In8P2As4BiSb (I-42m)

In8P2As4BiSb was built from Ga4PAs2Sb (P-4m2; itself made from GaAs by substitution) by replacing 50% of the Sb by Bi in an ordered pattern, then replacing Ga by In.

How was it computed?
Structure relaxed by r2SCAN in the program VASP. Relaxed separately: PBEsol (VASP) and the machine-learned potential PET-OMat-S.

Computing times, on virtual CPUs of a shared Intel Xeon server
Method | k-points | One run
r2SCAN (VASP) | 5×5×5 | 3.5 min on 6 CPUs
PBEsol (VASP) | 5×5×5 | 3.2 min on 4 CPUs
mBEEF (VASP) | 5×5×5 | 3.5 min on 6 CPUs
HSE06 (VASP) | 3×3×3 | 9.9 min on 16 CPUs
PET-OMat-S | n/a | under 1 s on 1 CPU
One run is the wall time to compute the 16-atom cell from scratch, at fixed geometry with those k-points, plus any analysis of its bands, orbitals and charges, which differs between methods.

The formation energy's elemental references include orthorhombic P.

Where are the atoms?
The crystal is tetragonal (I-42m). Its primitive cell in POSCAR format:
In8P2As4BiSb
1.0
-4.3783 4.3783 0
-4.3783 -4.3783 0
4.3783 0 12.3938
P In As Bi Sb
2 8 4 1 1
Direct
0.9993 0.4993 0.9986
0.5007 0.0007 0.0014
0.068 0.0754 0.6434
0.5754 0.568 0.6434
0.6917 0.1917 0.8868
0.1951 0.6951 0.8868
0.8083 0.8049 0.1132
0.3049 0.3083 0.1132
0.432 0.932 0.3566
0.9246 0.4246 0.3566
0.1174 0.1174 0.2348
0.6174 0.6174 0.2348
0.3826 0.3826 0.7652
0.8826 0.8826 0.7652
0.25 0.75 0.5
0.75 0.25 0.5

What does the calculation predict?
Property | r2SCAN | PBEsol | PET-OMat-S
Formation energy (eV/atom) | −0.297 | −0.122 | −0.158
Volume per atom (Å³) | 29.70 | 29.34 | 30.83
Bulk modulus (GPa) | n/a | n/a | 45

It has no band gap in r2SCAN.

What is known of its stability?
At 0 K, PET-OMat-S finds no imaginary vibration in a supercell of 64 atoms.